Relaxed structures: CrIr3

Films of CrIr3 were cut with (001) or (100) faces. Each has the bulk's composition, and bare surfaces. Indices refer to the conventional cell of the ordered crystal (Pmmn). On the hexagonal axes of the simpler crystal in which Cr and Ir aren't told apart, (001) is of the type {10-10} and (100) is of the type {0001}. The in-plane lattice was held at the bulk's, and all atoms relaxed.

The (001) surface of CrIr3 (Pmmn), 9.3 Å film, relaxed in r2SCAN:
16
Lattice="4.2672 0 0 0 5.3976 0 0 0 20.7444" pbc="T T F"
Ir 2.134 1.344 6.603
Ir 2.134 4.054 6.603
Ir 0 2.699 7.188
Cr 0 0 7.28
Ir 2.134 0 8.784
Cr 2.134 2.699 8.822
Ir 0 1.34 9.562
Ir 0 4.057 9.562
Ir 2.134 1.359 11.182
Ir 2.134 4.039 11.182
Cr 0 0 11.922
Ir 0 2.699 11.96
Cr 2.134 2.699 13.464
Ir 2.134 0 13.556
Ir 0 1.355 14.141
Ir 0 4.042 14.141

The (001) surface of CrIr3 (Pmmn), 9.3 Å film, relaxed in PBEsol:
16
Lattice="4.2518 0 0 0 5.3772 0 0 0 20.7444" pbc="T T F"
Ir 2.126 1.346 6.615
Ir 2.126 4.031 6.615
Ir 0 2.689 7.206
Cr 0 0 7.29
Ir 2.126 0 8.799
Cr 2.126 2.689 8.819
Ir 0 1.337 9.565
Ir 0 4.04 9.565
Ir 2.126 1.352 11.18
Ir 2.126 4.026 11.18
Cr 0 0 11.926
Ir 0 2.689 11.945
Ir 2.126 0 13.538
Cr 2.126 2.689 13.454
Ir 0 1.342 14.129
Ir 0 4.035 14.129

The (100) surface of CrIr3 (Pmmn), 8.5 Å film, spin-polarized, relaxed in r2SCAN:
16
Lattice="5.3976 0 0 0 4.6855 0 0 0 19.378" pbc="T T F"
Ir 1.388 1.538 6.5
Ir 4.009 1.538 6.5
Cr 0 3.902 6.465
Ir 2.699 3.931 6.469
Ir 0 0.782 8.595
Cr 2.699 0.783 8.611
Ir 1.357 3.14 8.633
Ir 4.04 3.14 8.633
Ir 1.341 1.545 10.745
Ir 4.056 1.545 10.745
Cr 0 3.903 10.767
Ir 2.699 3.903 10.783
Ir 0 0.754 12.909
Cr 2.699 0.783 12.913
Ir 1.311 3.148 12.878
Ir 4.087 3.148 12.878

The (100) surface of CrIr3 (Pmmn), 8.5 Å film, spin-polarized, relaxed in PBEsol:
16
Lattice="5.3772 0 0 0 4.6688 0 0 0 19.378" pbc="T T F"
Ir 1.375 1.517 6.546
Ir 4.003 1.517 6.546
Ir 2.689 3.932 6.509
Cr 0 3.907 6.583
Ir 0 0.75 8.617
Cr 2.689 0.782 8.603
Ir 1.351 3.131 8.639
Ir 4.026 3.131 8.639
Ir 1.338 1.538 10.739
Ir 4.039 1.538 10.739
Cr 0 3.886 10.775
Ir 2.689 3.919 10.761
Cr 2.689 0.761 12.795
Ir 1.314 3.152 12.832
Ir 4.063 3.152 12.832
Ir 0 0.737 12.869
